V2MnFe (P4/mmm)

The starting structure is that of VMn (Pm-3m), with half of the Mn replaced by Fe in one ordered arrangement.

How was it computed?
The DFT code relaxed the cell in PBEsol, with the DFT code's soft PAW datasets, plane waves to 420 eV, Gaussian smearing of 0.1 eV. A copy was also relaxed with the machine-learned potential MACE-MPA-0.

Computing times, on virtual CPUs of a shared Intel Xeon (Granite Rapids) server
Method | k-points | One run
PBEsol | 14×14×7 | 40 s on 4 CPUs
r2SCAN | 14×14×7 | 67 s on 4 CPUs
MACE-MPA-0 | n/a | under 1 s on 1 CPU
One run is the wall time to compute the 4-atom cell from scratch, at fixed geometry with those k-points, plus any analysis of its bands, orbitals and charges, which differs between methods.

The density of states is a broadened average over interpolated bands, and can be 20% or more from the value at the Fermi level itself. The formation energy's elemental references include antiferromagnetic fcc Mn. The Fermi velocity is from interpolated bands, which at times puts it 10 to 20% too low. The spins were started parallel, and another order may lie lower.

What does the calculation predict?
Property | Method and value
Formation energy (eV/atom) | PBEsol gives −0.252, MACE-MPA-0 gives −0.242
Spin moment per atom (μB) | PBEsol gives 0.13
Volume per atom (Å³) | PBEsol gives 11.39, MACE-MPA-0 gives 11.78
Bulk modulus (GPa) | MACE-MPA-0 gives 211
Density of states at E_F (states/eV per atom) | PBEsol gives 0.90
Highest phonon at Γ (cm⁻¹) | PBEsol gives 344, MACE-MPA-0 gives 317
Mean Fermi velocity (10⁵ m/s) | PBEsol gives 2.6

It has no band gap in PBEsol, and the states at the Fermi level are mainly V d and Fe d.

What is known of its stability?
At 0 K, PBEsol finds no imaginary vibration at the zone centre.

Where are the atoms?
Tetragonal, P4/mmm (No. 123), with a = 2.839 Å, c = 5.651 Å
V 2h (1/2, 1/2, 0.252)
Mn 1b (0, 0, 1/2)
Fe 1a (0, 0, 0)